Relaxed structures: Li4RhH4

Films of Li4RhH4 with (001) faces were cut to different thicknesses. Each has the bulk's composition, and bare surfaces. The in-plane lattice was held at the bulk's, and all atoms relaxed.

Li4RhH4 (I4/m), relaxed in LDA (SIESTA):
{"group": "I4/m", "cell": {"a": 6.165, "c": 3.98}, "sites": [["H", "8h", 0.0674, 0.2675, 0], ["Li", "8h", 0.11, 0.2819, 0.5], ["Rh", "2a", 0, 0, 0]]}

The (001) surface of Li4RhH4 (I4/m), 4.1 Å film, relaxed in PBEsol (GPAW):
18
Lattice="6.2486 0 0 0 6.2486 0 0 0 15.0338" pbc="T T F"
Li 4.416 0.77 6.504
Li 0.77 1.833 6.504
Li 5.478 4.416 6.504
Li 1.833 5.478 6.504
H 2.674 1.485 6.608
H 4.764 2.674 6.608
H 1.485 3.574 6.608
H 3.574 4.764 6.608
Rh 3.124 3.124 6.709
Rh 0 0 8.325
H 4.609 0.45 8.425
H 0.45 1.639 8.425
H 5.799 4.609 8.425
H 1.639 5.799 8.425
Li 2.354 1.292 8.53
Li 4.957 2.354 8.53
Li 1.292 3.895 8.53
Li 3.895 4.957 8.53

The (001) surface of Li4RhH4 (I4/m), 4.1 Å film, relaxed in LDA (SIESTA):
18
Lattice="6.1633 0 0 0 6.1633 0 0 0 15.0338" pbc="T T F"
Li 4.347 0.741 6.523
Li 0.741 1.816 6.523
Li 5.422 4.347 6.523
Li 1.816 5.422 6.523
H 2.622 1.444 6.606
H 4.72 2.622 6.606
H 1.444 3.541 6.606
H 3.541 4.72 6.606
Rh 3.082 3.082 6.708
Rh 0 0 8.326
H 4.525 0.46 8.428
H 0.46 1.638 8.428
H 5.704 4.525 8.428
H 1.638 5.704 8.428
Li 2.341 1.266 8.511
Li 4.898 2.341 8.511
Li 1.266 3.823 8.511
Li 3.823 4.898 8.511

The (001) surface of Li4RhH4 (I4/m), 6.1 Å film, relaxed in PBEsol (GPAW):
27
Lattice="6.2486 0 0 0 6.2486 0 0 0 17.0676" pbc="T T F"
Li 4.444 0.743 6.507
H 2.679 1.484 6.545
Li 0.743 1.805 6.507
H 4.765 2.679 6.545
H 1.484 3.569 6.545
Li 5.506 4.444 6.507
H 3.569 4.765 6.545
Li 1.805 5.506 6.507
Rh 3.124 3.124 6.619
Rh 0 0 8.534
H 4.602 0.399 8.534
Li 2.396 1.384 8.534
H 0.399 1.647 8.534
Li 4.865 2.396 8.534
Li 1.384 3.853 8.534
H 5.849 4.602 8.534
Li 3.853 4.865 8.534
H 1.647 5.849 8.534
Rh 3.124 3.124 10.449
H 2.679 1.484 10.522
H 4.765 2.679 10.522
H 1.484 3.569 10.522
H 3.569 4.765 10.522
Li 4.444 0.743 10.56
Li 0.743 1.805 10.56
Li 5.506 4.444 10.56
Li 1.805 5.506 10.56

The (001) surface of Li4RhH4 (I4/m), 6.1 Å film, relaxed in LDA (SIESTA):
27
Lattice="6.1633 0 0 0 6.1633 0 0 0 17.0676" pbc="T T F"
Li 4.369 0.713 6.552
H 2.623 1.443 6.578
Li 0.713 1.794 6.552
H 4.72 2.623 6.578
H 1.443 3.54 6.578
Li 5.45 4.369 6.552
H 3.54 4.72 6.578
Li 1.794 5.45 6.552
Rh 3.082 3.082 6.653
Rh 0 0 8.534
H 4.517 0.399 8.534
Li 2.379 1.354 8.534
H 0.399 1.646 8.534
Li 4.809 2.379 8.534
Li 1.354 3.784 8.534
H 5.764 4.517 8.534
Li 3.784 4.809 8.534
H 1.646 5.764 8.534
Rh 3.082 3.082 10.414
Li 4.369 0.713 10.516
H 2.623 1.443 10.49
Li 0.713 1.794 10.516
H 4.72 2.623 10.49
H 1.443 3.54 10.49
Li 5.45 4.369 10.516
H 3.54 4.72 10.49
Li 1.794 5.45 10.516

The (001) surface of Li4RhH4 (I4/m), 8.1 Å film, relaxed in PBEsol (GPAW):
36
Lattice="6.2486 0 0 0 6.2486 0 0 0 19.1014" pbc="T T F"
Li 4.418 0.746 6.514
Li 0.746 1.831 6.514
Li 5.503 4.418 6.514
Li 1.831 5.503 6.514
H 2.66 1.484 6.557
H 4.765 2.66 6.557
Rh 3.124 3.124 6.639
H 1.484 3.589 6.557
H 3.589 4.765 6.557
Rh 0 0 8.482
H 4.598 0.413 8.509
Li 2.413 1.371 8.534
H 0.413 1.651 8.509
Li 4.878 2.413 8.534
Li 1.371 3.835 8.534
H 5.835 4.598 8.509
Li 3.835 4.878 8.534
H 1.651 5.835 8.509
Li 4.495 0.711 10.567
H 2.711 1.474 10.593
Li 0.711 1.754 10.567
H 4.775 2.711 10.593
Rh 3.124 3.124 10.62
H 1.474 3.537 10.593
Li 5.538 4.495 10.567
H 3.537 4.775 10.593
Li 1.754 5.538 10.567
Rh 0 0 12.462
H 4.608 0.464 12.544
H 0.464 1.64 12.544
H 5.784 4.608 12.544
H 1.64 5.784 12.544
Li 2.379 1.293 12.588
Li 4.955 2.379 12.588
Li 1.293 3.87 12.588
Li 3.87 4.955 12.588

The (001) surface of Li4RhH4 (I4/m), 8.1 Å film, relaxed in LDA (SIESTA):
36
Lattice="6.1633 0 0 0 6.1633 0 0 0 19.1014" pbc="T T F"
Li 4.353 0.721 6.579
H 2.611 1.444 6.616
Li 0.721 1.811 6.579
H 4.719 2.611 6.616
H 1.444 3.552 6.616
Li 5.443 4.353 6.579
H 3.552 4.719 6.616
Li 1.811 5.443 6.579
Rh 3.082 3.082 6.7
Rh 0 0 8.516
H 4.515 0.413 8.542
H 0.413 1.648 8.542
H 5.751 4.515 8.542
H 1.648 5.751 8.542
Li 2.393 1.342 8.556
Li 4.821 2.393 8.556
Li 1.342 3.771 8.556
Li 3.771 4.821 8.556
Li 4.424 0.689 10.545
Li 0.689 1.739 10.545
Li 5.474 4.424 10.545
Li 1.739 5.474 10.545
H 2.669 1.434 10.559
H 4.73 2.669 10.559
Rh 3.082 3.082 10.586
H 1.434 3.494 10.559
H 3.494 4.73 10.559
Rh 0 0 12.402
H 4.526 0.471 12.485
Li 2.361 1.271 12.522
H 0.471 1.637 12.485
Li 4.892 2.361 12.522
Li 1.271 3.802 12.522
H 5.693 4.526 12.485
Li 3.802 4.892 12.522
H 1.637 5.693 12.485
